Computed properties of SrAlPt2Sn (I-4m2)

SrAlPt2Sn was modelled from SrMgPt2Sn (I-4m2) by replacing Mg by Al.

How was it computed?
The geometry is from r2SCAN (our DFT code, 500 eV cutoff) under symmetry constraints. Values from PBEsol (our DFT code) follow a separate relaxation.

Computing times, on virtual CPUs of a shared AMD EPYC server
Method | k-points | One run
r2SCAN (our DFT code) | 8×8×8 | 58 s on 1 CPU
PBEsol (our DFT code) | 8×8×8 | 36 s on 1 CPU
SCAN (VASP) | 8×8×8 | not given
HSE06 (our DFT code) | 7×7×7 | 67 s on 4 CPUs
One run is the wall time to compute the 5-atom cell from scratch, at fixed geometry with those k-points, plus any analysis of its bands, orbitals and charges, which differs between methods.

The plasma energy is the unscreened one, from the bands' slopes on the Fermi surface, which was sampled on a fine grid of its own, and not on the k-mesh. It is not the plasmon's energy, which is shifted by transitions between bands. Among metals that have been measured, Drude fits to optical data mostly come within 10% of such values for simple and noble metals. They are up to about 40% lower for transition metals and their compounds, and lower still for strongly correlated ones. The mean over directions is a root mean square, and can be far from the value in any one direction: here the values in the basal plane and along c differ by a factor of up to 1.6. Spin-orbit coupling can matter with Pt: in tests on metals with 5d elements, it lowered the plasma energy by 5% typically and 17% at most. The resistivity is only the part that phonons cause in a perfect, ordered crystal, by the Boltzmann equation with harmonic phonons and no thermal expansion. In tests, half of 74 compounds measured 1.1 to 2 times r2SCAN's value, or 1.2 to 2.1 times PBEsol's, in part from their defects. A quarter measured more, carbides often several times as much, and a few about a third less than was computed. Spin-orbit coupling is left out, and can matter with Pt: in tests with Ta, W, Re, Ir and Pt, leaving it out put the resistivity 4 to 36% low. The mean over directions is the inverse of the mean conductivity, and is near a polycrystal's value.

Where are the atoms?
data_SrAlPt2Sn
_symmetry_space_group_name_H-M 'I-4m2'
_symmetry_Int_Tables_number 119
_cell_length_a 4.39
_cell_length_b 4.39
_cell_length_c 11.206
_cell_angle_alpha 90
_cell_angle_beta 90
_cell_angle_gamma 90
loop_
_atom_site_label
_atom_site_fract_x
_atom_site_fract_y
_atom_site_fract_z
Al1 0 0.5 0.25
Sr1 0 0 0
Sn1 0.5 0 0.25
Pt1 0 0 0.3781

What does the calculation predict?
Property | Method and value
Formation energy (eV/atom) | r2SCAN gives −0.898, PBEsol gives −0.821
Volume per atom (Å³) | r2SCAN gives 21.60, PBEsol gives 21.20
Resistivity from phonons at 300 K (mean over directions), in μΩ cm | r2SCAN gives 14.9, PBEsol gives 14.1
Drude plasma energy (mean over directions), in eV | r2SCAN gives 5.51, PBEsol gives 5.52

It has no band gap in r2SCAN. It has none in HSE06 either. GAM in the program VASP disagrees on the formation energy, giving −0.405 eV/atom.

What is known of its stability?
At 0 K, r2SCAN finds no imaginary vibration in a supercell of 135 atoms.